Relaxed structures: Se2SiO6

Films of Se2SiO6 with (010) faces were cut to different thicknesses. Each has the bulk's composition, and bare surfaces. Indices refer to the conventional cell of the ordered crystal (P21/c). The in-plane lattice was held at the bulk's, and all atoms relaxed.

The (010) surface of Se2SiO6 (P21/c), 6.5 Å film, relaxed in LDA (Quantum ESPRESSO):
18
Lattice="4.8947 0.0026 0 -0.1304 7.0047 0 0 0 19.0694" pbc="T T F"
O 3.857 3.411 7.333
O 1.574 4.68 7.252
O 1.625 2.117 7.517
Se 0.089 5.037 8.067
Si 2.424 3.485 8.233
Se 0.097 1.958 8.34
O 0.646 3.568 9.148
O 3.082 4.81 9.174
O 3.151 2.465 9.545
O 0.639 5.966 9.525
O 3.158 0.067 9.922
O 0.7 1.306 9.895
Se 2.479 5.462 10.73
Si -0.088 6.986 10.837
Se 2.601 1.536 11.002
O 4.007 5.621 11.553
O 1.344 6.912 11.736
O 4.086 1.179 11.817
